Relaxed structures: PrNi2Ge2

In PrNi2Ge2, one Pr atom in 5 was replaced by Sr or La. All runs used one cell of 25 atoms, in which the atoms and the lattice relaxed.

PrNi2Ge2 (I4/mmm), spin-polarized, relaxed in PBEsol:
{"group": "I4/mmm", "cell": {"a": 4.098, "c": 9.62}, "sites": [["Ge", "4e", 0, 0, 0.3687], ["Ni", "4d", 0, 0.5, 0.25], ["Pr", "2a", 0, 0, 0]]}

PrNi2Ge2 (I4/mmm), spin-polarized, relaxed in r2SCAN (doubtful):
{"group": "I4/mmm", "cell": {"a": 4.104, "c": 9.938}, "sites": [["Ge", "4e", 0, 0, 0.3672], ["Ni", "4d", 0, 0.5, 0.25], ["Pr", "2a", 0, 0, 0]]}

Sr substituting for Pr in PrNi2Ge2 (I4/mmm), 1 in 5, spin-polarized, relaxed in PBEsol:
{"group": "I4/m", "cell": {"a": 9.176, "c": 9.699}, "sites": [["Ge", "4e", 0, 0, 0.3685], ["Ge", "16i", 0.0985, 0.3006, 0.1325], ["Ni", "4d", 0, 0.5, 0.25], ["Ni", "16i", 0.1024, 0.7987, 0.2522], ["Pr", "8h", 0.0997, 0.3, 0.5], ["Sr", "2a", 0, 0, 0]]}

La substituting for Pr in PrNi2Ge2 (I4/mmm), 1 in 5, spin-polarized, relaxed in PBEsol:
{"group": "I4/m", "cell": {"a": 9.19, "c": 9.651}, "sites": [["Ge", "4e", 0, 0, 0.3683], ["Ge", "16i", 0.099, 0.3006, 0.1321], ["La", "2a", 0, 0, 0], ["Ni", "4d", 0, 0.5, 0.25], ["Ni", "16i", 0.1015, 0.7992, 0.2515], ["Pr", "8h", 0.1001, 0.2996, 0.5]]}
